Relaxed structures: BPO4

In BPO4, every P atom was replaced by N, As or Sb. Each began in the structure of BPO4, and the atoms and the lattice relaxed within its symmetry.

BPO4 (P3121), relaxed in r2SCAN (VASP):
{"group": "P3_121", "cell": {"a": 4.475, "c": 9.941}, "sites": [["B", "3a", 0, 0.4659, "2/3"], ["O", "6c", 0.1241, 0.7187, 0.7764], ["O", "6c", 0.1359, 0.7289, 0.2808], ["P", "3b", 0, 0.4652, "1/6"]]}

BNO4 (P3121), relaxed in r2SCAN (VASP):
{"group": "P3_121", "cell": {"a": 4.088, "c": 9.404}, "sites": [["B", "3a", 0, 0.4635, "2/3"], ["N", "3b", 0, 0.4644, "1/6"], ["O", "6c", 0.0873, 0.7028, 0.2823], ["O", "6c", 0.1136, 0.7117, 0.7933]]}

BNO4 (P3121), relaxed in PBE (VASP):
{"group": "P3_121", "cell": {"a": 4.14, "c": 9.484}, "sites": [["B", "3a", 0, 0.4651, "2/3"], ["N", "3b", 0, 0.4656, "1/6"], ["O", "6c", 0.0907, 0.705, 0.2821], ["O", "6c", 0.1164, 0.7139, 0.7926]]}
